Crystal record: Zr6GaSi (Pm-3)

This crystal was derived from Nb6GaSi (Pm-3) by replacing Nb by Zr.

The DFT code relaxed the cell in PBEsol, with the DFT code's soft PAW datasets, plane waves to 420 eV, Gaussian smearing of 0.1 eV. A copy was also relaxed with the hybrid HSE06, the machine-learned potential PET-OMat-S and r2SCAN.

Computing times, on virtual CPUs of a shared AMD EPYC server
Method | k-points | One run
PBEsol | 8×8×8 | 29 s on 1 CPU
r2SCAN | 8×8×8 | 48 s on 1 CPU
HISS | 7×7×7 | 30 s on 8 CPUs
HSE06 | 7×7×7 | 33 s on 8 CPUs
PET-OMat-S | n/a | under 1 s on 1 CPU
One run is the wall time to compute the 8-atom cell from scratch, at fixed geometry with those k-points, plus any analysis of its bands, orbitals and charges, which differs between methods.

HSE06 tends to make a metal's bands too wide and its moments too large, so a GGA is often nearer to measurement. The density of states is a broadened average over interpolated bands, and can be 20% or more from the value at the Fermi level itself.

Cubic, Pm-3 (No. 200), with a = 5.406 Å
Si 1b (1/2, 1/2, 1/2)
Ga 1a (0, 0, 0)
Zr 6f (0, 1/2, 0.251)

Property | PBEsol | HSE06 | PET-OMat-S | r2SCAN
Formation energy (eV/atom) | −0.373 | −0.311 | −0.321 | −0.346
Volume per atom (Å³) | 19.74 | 20.42 | 20.47 | 20.45
Bulk modulus (GPa) | 114 | n/a | 98 | n/a
Density of states at E_F (states/eV per atom) | 1.24 | 1.07 | n/a | 1.18
Shear modulus (GPa) | 49 | n/a | 37 | n/a
Debye temperature from elasticity (K) | 331 | n/a | 291 | n/a
Highest phonon at Γ (cm⁻¹) | 242 | 251 | 235 | n/a

It has no band gap in PBEsol, and the states at the Fermi level are mainly Zr d. It has none in HISS or HSE06 either.

At 0 K, PBEsol finds no imaginary vibration in a supercell of 64 atoms.